Relaxed structures: Ni7Au

Biaxial strain was applied to Ni7Au in the (001) plane. Positive strain is tensile. The atoms and the rest of the lattice relaxed, so that the only stress is the imposed one.

Ni7Au (P4/mmm), -1.5% biaxial strain in the (001) plane, spin-polarized, relaxed in PBE (VASP):
{"group": "P4/mmm", "cell": {"a": 5.081, "c": 3.621}, "sites": [["Au", "1a", 0, 0, 0], ["Ni", "1c", 0.5, 0.5, 0], ["Ni", "2f", 0, 0.5, 0], ["Ni", "4k", 0.2612, 0.2612, 0.5]]}

Ni7Au (P4/mmm), -3% biaxial strain in the (001) plane, spin-polarized, relaxed in PBE (VASP):
{"group": "P4/mmm", "cell": {"a": 5.003, "c": 3.689}, "sites": [["Au", "1a", 0, 0, 0], ["Ni", "1c", 0.5, 0.5, 0], ["Ni", "2f", 0, 0.5, 0], ["Ni", "4k", 0.2599, 0.2599, 0.5]]}

Ni7Au (P4/mmm), -4.5% biaxial strain in the (001) plane, spin-polarized, relaxed in PBE (VASP):
{"group": "P4/mmm", "cell": {"a": 4.926, "c": 3.752}, "sites": [["Au", "1a", 0, 0, 0], ["Ni", "1c", 0.5, 0.5, 0], ["Ni", "2f", 0, 0.5, 0], ["Ni", "4k", 0.2588, 0.2588, 0.5]]}

Ni7Au (P4/mmm), -4.5% biaxial strain in the (001) plane, other dimensions held, spin-polarized, relaxed in PBE (VASP):
{"group": "P4/mmm", "cell": {"a": 4.926, "c": 3.551}, "sites": [["Au", "1a", 0, 0, 0], ["Ni", "1c", 0.5, 0.5, 0], ["Ni", "2f", 0, 0.5, 0], ["Ni", "4k", 0.2603, 0.2603, 0.5]]}
